AgCuIn (R3m)

The starting structure is that of Ag (R-3m), with 1/3 of the Ag replaced by In and 1/3 of the Ag replaced by Cu in one ordered arrangement.

How was it computed?
PBE: plane-wave DFT (VASP), gave the structure
PET-OMAD-S: machine-learned potential, relaxed for itself

Computing times, on virtual CPUs of a shared server
Method | k-points | One run
PBE (VASP) | 15×15×15 | 4.9 min on 1 CPU
LAK (VASP) | 15×15×15 | 7.9 min on 6 CPUs
PET-OMAD-S | n/a | under 1 s on 1 CPU
One run is the wall time to compute the 3-atom cell from scratch, at fixed geometry with those k-points, plus any analysis of its bands, orbitals and charges, which differs between methods.

A machine-learned potential finds that this structure, once disturbed, distorts and gains at least 44 meV per atom. The density of states is a broadened average over interpolated bands, and can be 20% or more from the value at the Fermi level itself. The Fermi velocity is from interpolated bands, which at times puts it 10 to 20% too low.

What does the calculation predict?
Property | PBE | PET-OMAD-S
Formation energy (eV/atom) | 0.131 | 0.129
Volume per atom (Å³) | 18.18 | 16.95
Bulk modulus (GPa) | n/a | 90
Density of states at E_F (states/eV per atom) | 0.31 | n/a
Mean Fermi velocity (10⁵ m/s) | 10.8 | n/a

It has no band gap in PBE. With 20×20×20 k-points in place of 15×15×15, PBE gives a density of states at E_F of 0.34 states/eV per atom.

What is known of its stability?
At 0 K, PET-OMAD-S finds it unstable, with imaginary vibration in a supercell of 12 atoms (down to 41i cm⁻¹). In PBE it is unstable against its elements.

Where are the atoms?
The crystal is trigonal (R3m). Its primitive cell in JSON:
{"lattice_angstrom": [[-3.0915, 0.0, 0.0], [1.5458, -2.6773, 0.0], [1.5458, 0.8924, 6.5903]], "species": ["Cu", "Ag", "In"], "fractional": [[0.5524, 0.7762, 0.3286], [0.0135, 0.0068, 0.0203], [0.4341, 0.2171, 0.6512]]}